Relaxed structures: TiSi

The outermost plane of Ti on both faces of a (100) film of TiSi was replaced by Zr, Hf or Ta. The film has 8 atoms in its cell. They relaxed, at the in-plane lattice that an earlier step gave it.

A (100) film of TiSi, about 7 Å thick, relaxed in PBE (GPAW):
8
Lattice="3.8099 0 0 0 4.1917 0 0 0 18.4883" pbc="T T F"
Si 1.905 0.213 6.485
Ti 0 2.309 6.478
Si 1.905 2.309 8.256
Ti 0 0.213 8.383
Ti 0 2.309 10.106
Si 1.905 0.213 10.233
Ti 0 0.213 12.01
Si 1.905 2.309 12.003

A (100) film of TiSi, about 7 Å thick, with Zr for the outermost Ti, relaxed in PBE (GPAW):
8
Lattice="3.8099 0 0 0 4.1917 0 0 0 18.5148" pbc="T T F"
Zr 0 2.309 6.341
Si 1.905 0.213 6.424
Si 1.905 2.309 8.321
Ti 0 0.213 8.399
Ti 0 2.309 10.116
Si 1.905 0.213 10.194
Si 1.905 2.309 12.091
Zr 0 0.213 12.174

A (100) film of TiSi, about 7 Å thick, with Hf for the outermost Ti, relaxed in PBE (GPAW):
8
Lattice="3.8099 0 0 0 4.1917 0 0 0 18.5148" pbc="T T F"
Hf 0 2.309 6.349
Si 1.905 0.213 6.391
Si 1.905 2.309 8.33
Ti 0 0.213 8.382
Ti 0 2.309 10.133
Si 1.905 0.213 10.185
Si 1.905 2.309 12.124
Hf 0 0.213 12.166

A (100) film of TiSi, about 7 Å thick, with Ta for the outermost Ti, relaxed in PBE (GPAW):
8
Lattice="3.8099 0 0 0 4.1917 0 0 0 18.5148" pbc="T T F"
Si 1.905 0.213 6.425
Ta 0 2.309 6.541
Si 1.905 2.309 8.322
Ti 0 0.213 8.365
Ti 0 2.309 10.149
Si 1.905 0.213 10.193
Ta 0 0.213 11.974
Si 1.905 2.309 12.09
